Relaxed structures: MgZnSnO4

In MgZnSnO4, a fraction x of the Sn atoms was replaced by Ge. Every composition used one cell of 14 atoms with 2 of these sites, and the atoms and the lattice relaxed.

MgZnSnO4 (Imma), relaxed in WC (SIESTA):
{"group": "Imma", "cell": {"a": 6.045, "b": 6.282, "c": 8.639}, "sites": [["Mg", "4d", 0.25, 0.25, 0.75], ["O", "8h", 0, 0.0199, 0.7617], ["O", "8i", 0.2369, 0.25, 0.9952], ["Sn", "4a", 0, 0, 0], ["Zn", "4e", 0, 0.25, 0.3576]]}

Mg2Zn2SnGeO8 (C2/m), relaxed in PBEsol (our DFT code):
{"group": "C2/m", "cell": {"a": 10.404, "b": 5.939, "c": 6.072, "beta": 125.48}, "sites": [["Ge", "2c", 0, 0, 0.5], ["Mg", "4f", 0.25, 0.25, 0.5], ["O", "4i", 0.2228, 0, 0.7096], ["O", "4i", 0.237, 0, 0.2598], ["O", "8j", 0.0025, 0.2282, 0.2662], ["Sn", "2a", 0, 0, 0], ["Zn", "4i", 0.1424, 0.5, 0.8895]]}

Mg2Zn2SnGeO8 (C2/m), relaxed in WC (SIESTA):
{"group": "C2/m", "cell": {"a": 10.467, "b": 5.968, "c": 6.123, "beta": 125.58}, "sites": [["Ge", "2c", 0, 0, 0.5], ["Mg", "4f", 0.25, 0.25, 0.5], ["O", "4i", 0.2243, 0, 0.7106], ["O", "4i", 0.2383, 0, 0.2622], ["O", "8j", 0.0029, 0.2299, 0.2666], ["Sn", "2a", 0, 0, 0], ["Zn", "4i", 0.1431, 0.5, 0.8897]]}

MgZnGeO4 (Imma), relaxed in WC (SIESTA):
{"group": "Imma", "cell": {"a": 5.896, "b": 5.949, "c": 8.385}, "sites": [["Ge", "4a", 0, 0, 0], ["Mg", "4c", 0.25, 0.25, 0.25], ["O", "8h", 0, 0.0171, 0.2235], ["O", "8i", 0.2241, 0.25, 0.0009], ["Zn", "4e", 0, 0.25, 0.6438]]}
